Orthorhombic Al3Co from first principles

Al3Co was built from Fe3Co (Immm) by replacing Fe by Al.

Method
We optimised the atoms and lattice with plane-wave r2SCAN in VASP, keeping the symmetry. For comparison we relaxed it with PBEsol (VASP) and the machine-learned potential MACE-MPA-0.

Computing times, on virtual CPUs of a shared Intel Xeon server
Method | k-points | One run
r2SCAN (VASP) | 14×14×14 | not given
PBEsol (VASP) | 14×14×14 | not given
RPA@PBEsol (VASP) | n/a | not given
MACE-MPA-0 | n/a | under 1 s on 1 CPU
PBEsol+DMFT (w2dynamics) | 14×14×14 | 9.1 min on 8 CPUs
One run is the wall time to compute the 4-atom cell from scratch, at fixed geometry with those k-points, plus any analysis of its bands, orbitals and charges, which differs between methods. The RPA's time for a cell covers about twenty starts of its program, on the primitive cell and several k-meshes, which count as one run. DMFT's k-points and times are for primitive cells, which can have fewer atoms, and one run covers its bands and all the iterations of its loop.

The cell's proportions changed by 53% as it relaxed. The properties listed below are for a state with no moment on Co. The Fermi velocity is from interpolated bands, which at times puts it 10 to 20% too low. The density of states is a broadened average over interpolated bands, and can be 20% or more from the value at the Fermi level itself.

Structure
The crystal is orthorhombic (Immm). Its primitive cell in fractional coordinates:
a, b, c = 2.62, 3.998, 6.233 Å; α, β, γ = 108.71°, 102.13°, 90°
Al 0 0 0
Al 0.1799 0.6799 0.3599
Al 0.8201 0.3201 0.6401
Co 0.5 0.5 0

Stability
At 0 K, MACE-MPA-0 finds no imaginary vibration in a supercell of 64 atoms. The RPA's numerical error is about 5 meV per atom in a crystal with a clear gap and 15 in one without (40 in a magnetic metal), or at times three times that, so it doesn't resolve smaller differences. Its formation energies count from magnetic elements whose own energies can be 0.1 to 0.2 eV per atom off. In RPA@PBEsol (VASP), at the r2SCAN geometry and so with some strain energy, this crystal's formation energy from the elements is −0.248 eV/atom.

Properties
Property | r2SCAN | PBEsol | MACE-MPA-0
Formation energy (eV/atom) | −0.253 | −0.301 | −0.298
Volume per atom (Å³) | 15.07 | 15.00 | 15.06
Bulk modulus (GPa) | n/a | n/a | 110
Density of states at E_F (states/eV per atom) | 0.34 | 0.37 | n/a
Mean Fermi velocity (10⁵ m/s) | 6.9 | 6.5 | n/a

It has no band gap in r2SCAN, and the states at the Fermi level are mainly Co d. Dynamical mean-field theory (PBEsol+DMFT in w2dynamics; U = 7.3 eV and J = 0.88 eV on Co d) describes the paramagnet at 600 K. Such results depend on U and J. The paramagnet is a Fermi liquid. It has a mass enhancement of 1.2 and no large unscreened d moment.